Relaxed structures: Y2Mn2AlSb

Films of Y2Mn2AlSb with (010) faces were cut to different thicknesses. Each has the bulk's composition, and bare surfaces. Indices refer to the conventional cell of the ordered crystal (Amm2). The in-plane lattice was held at the bulk's, and all atoms relaxed.

The (010) surface of Y2Mn2AlSb (Amm2), 3.9 Å film, spin-polarized, relaxed in PBEsol:
12
Lattice="10.8571 0 0 0 5.7182 0 0 0 14.9684" pbc="T T F"
Sb 3.686 0 5.866
Y 4.897 2.859 6.316
Al 1.526 2.859 6.516
Y 0.469 0 6.834
Mn 8.282 1.407 6.937
Mn 8.282 4.311 6.937
Mn 2.854 1.407 8.031
Mn 2.854 4.311 8.031
Y 5.898 0 8.135
Al 6.954 2.859 8.453
Y 10.326 2.859 8.653
Sb 9.114 0 9.102

The (010) surface of Y2Mn2AlSb (Amm2), 5.9 Å film, spin-polarized, relaxed in PBEsol:
18
Lattice="10.8571 0 0 0 5.7182 0 0 0 16.9369" pbc="T T F"
Sb 3.809 0 6.253
Mn 7.948 1.466 6.543
Mn 7.948 4.252 6.543
Y 4.85 2.859 6.625
Y 0.806 0 6.69
Al 1.751 2.859 7.002
Y 5.97 0 8.468
Sb 9.188 0 8.468
Mn 2.874 1.231 8.468
Al 7.077 2.859 8.468
Y 10.076 2.859 8.468
Mn 2.874 4.487 8.468
Al 1.751 2.859 9.935
Y 0.806 0 10.247
Y 4.85 2.859 10.312
Mn 7.948 1.466 10.394
Mn 7.948 4.252 10.394
Sb 3.809 0 10.684

The (010) surface of Y2Mn2AlSb (Amm2), 7.9 Å film, spin-polarized, relaxed in PBEsol:
24
Lattice="10.8571 0 0 0 5.7182 0 0 0 18.9053" pbc="T T F"
Sb 4.794 0 6.292
Y 1.757 0 6.576
Mn 7.137 1.395 6.858
Mn 7.137 4.324 6.858
Y 4.534 2.859 7.086
Al 1.73 2.859 7.447
Sb 9.307 0 7.459
Y 9.719 2.859 8.042
Mn 3.092 1.089 8.861
Al 6.908 2.859 8.915
Mn 3.092 4.629 8.861
Y 5.937 0 9.208
Y 0.509 0 9.697
Mn 8.52 1.089 10.044
Al 1.479 2.859 9.991
Mn 8.52 4.629 10.044
Y 4.291 2.859 10.863
Sb 3.878 0 11.446
Al 7.158 2.859 11.458
Y 9.962 2.859 11.819
Mn 1.708 1.395 12.047
Mn 1.708 4.324 12.047
Y 7.186 0 12.329
Sb 10.223 0 12.613
